Relaxed structures: GeSb2Te4

Films of GeSb2Te4 with (10-11) faces were cut to different thicknesses. Each has the bulk's composition, and bare surfaces. Indices refer to the conventional cell of the ordered crystal (R-3m). The in-plane lattice was held at the bulk's, and all atoms relaxed.

The (10-11) surface of GeSb2Te4 (R-3m), 7.5 Å film, relaxed in PBE (VASP):
14
Lattice="13.381 -0.0001 0 -0.6986 4.2671 0 0 0 19.9338" pbc="T T F"
Te 7.864 3.478 5.903
Sb 6.993 1.145 7.327
Te 1.411 0.231 7.388
Ge -0.235 2.152 8.575
Te 10.588 3.924 8.785
Sb 4.619 2.947 8.974
Te 8.725 1.428 9.725
Te 3.259 0.534 10.209
Sb 6.666 3.282 10.96
Te 0.697 2.305 11.149
Ge 11.52 4.077 11.358
Te 10.573 1.731 12.546
Sb 4.991 0.817 12.607
Te 3.421 2.751 14.031
